Relaxed structures: ScZr12Al3

One point defect at a time was put into ScZr12Al3: Al-on-Zr antisite (site 2 of 5); Zr vacancy (site 4 of 5). The perfect cell has 32 atoms. Its lattice was held, and the atoms relaxed.

A neutral Al-on-Zr antisite (site 2 of 5) in ScZr12Al3 (P4/mmm), 32-atom cell, relaxed in r2SCAN:
{"group": "I4/mmm", "cell": {"a": 6.254, "c": 35.395}, "sites": [["Al", "2b", 0, 0, 0.5], ["Al", "4c", 0, 0.5, 0], ["Al", "8g", 0, 0.5, 0.1209], ["Sc", "4d", 0, 0.5, 0.25], ["Zr", "2a", 0, 0, 0], ["Zr", "4e", 0, 0, 0.1175], ["Zr", "4e", 0, 0, 0.2562], ["Zr", "4e", 0, 0, 0.3774], ["Zr", "16m", 0.2446, 0.2446, 0.4418], ["Zr", "16m", 0.2469, 0.2469, 0.1827]]}

A neutral Al-on-Zr antisite (site 2 of 5) in ScZr12Al3 (P4/mmm), 32-atom cell, relaxed in PBEsol:
{"group": "I4/mmm", "cell": {"a": 6.175, "c": 34.958}, "sites": [["Al", "2b", 0, 0, 0.5], ["Al", "4c", 0, 0.5, 0], ["Al", "8g", 0, 0.5, 0.1214], ["Sc", "4d", 0, 0.5, 0.25], ["Zr", "2a", 0, 0, 0], ["Zr", "4e", 0, 0, 0.1187], ["Zr", "4e", 0, 0, 0.254], ["Zr", "4e", 0, 0, 0.3771], ["Zr", "16m", 0.2451, 0.2451, 0.4413], ["Zr", "16m", 0.247, 0.247, 0.1835]]}

A neutral Zr vacancy (site 4 of 5) in ScZr12Al3 (P4/mmm), 32-atom cell, relaxed in r2SCAN:
31
Lattice="4.4222 4.4222 0 4.4222 -4.4222 0 0 4.4222 -17.6976" pbc="T T T"
Zr 2.446 6.633 -17.684
Zr 6.398 6.633 -17.684
Sc 4.422 0.222 -17.639
Sc 4.422 4.2 -17.639
Zr 4.422 6.633 -15.365
Zr 2.211 4.422 -15.332
Zr 6.633 4.422 -15.332
Al 4.422 -0.033 -13.213
Zr 2.277 2.211 -13.227
Zr 6.567 2.211 -13.227
Al 4.422 4.455 -13.213
Zr 2.211 4.422 -11.058
Zr 6.633 4.422 -11.058
Zr 4.422 2.211 -11.011
Zr 4.422 6.633 -11.022
Al 4.422 0.001 -8.87
Zr 2.206 2.211 -8.863
Zr 6.638 2.211 -8.863
Al 4.422 4.421 -8.87
Zr 4.422 -2.211 -6.693
Zr 2.211 0 -6.687
Zr 6.633 0 -6.687
Zr 4.422 2.211 -6.688
Al 4.422 0.01 -4.489
Zr 2.204 2.211 -4.521
Zr 6.641 2.211 -4.521
Al 4.422 4.412 -4.489
Zr 4.422 -2.211 -2.383
Zr 2.211 0 -2.285
Zr 6.633 0 -2.285
Zr 4.422 2.211 -2.278

A neutral Zr vacancy (site 4 of 5) in ScZr12Al3 (P4/mmm), 32-atom cell, relaxed in PBEsol:
31
Lattice="4.3662 4.3662 0 4.3662 -4.3662 0 0 4.3662 -17.4792" pbc="T T T"
Zr 2.373 6.549 -17.458
Zr 6.359 6.549 -17.458
Sc 4.366 0.206 -17.408
Sc 4.366 4.16 -17.408
Zr 2.183 4.366 -15.168
Zr 6.549 4.366 -15.168
Zr 4.366 6.549 -15.196
Al 4.366 -0.032 -13.063
Zr 2.26 2.183 -13.095
Zr 6.472 2.183 -13.095
Al 4.366 4.399 -13.063
Zr 4.366 2.183 -10.892
Zr 2.183 4.366 -10.927
Zr 6.549 4.366 -10.927
Zr 4.366 6.549 -10.887
Al 4.366 0.003 -8.761
Zr 2.174 2.183 -8.756
Zr 6.559 2.183 -8.756
Al 4.366 4.363 -8.761
Zr 4.366 -2.183 -6.611
Zr 2.183 0 -6.599
Zr 6.549 0 -6.599
Zr 4.366 2.183 -6.597
Al 4.366 0.008 -4.423
Zr 2.185 2.183 -4.443
Zr 6.547 2.183 -4.443
Al 4.366 4.359 -4.423
Zr 4.366 -2.183 -2.313
Zr 2.183 0 -2.245
Zr 6.549 0 -2.245
Zr 4.366 2.183 -2.246
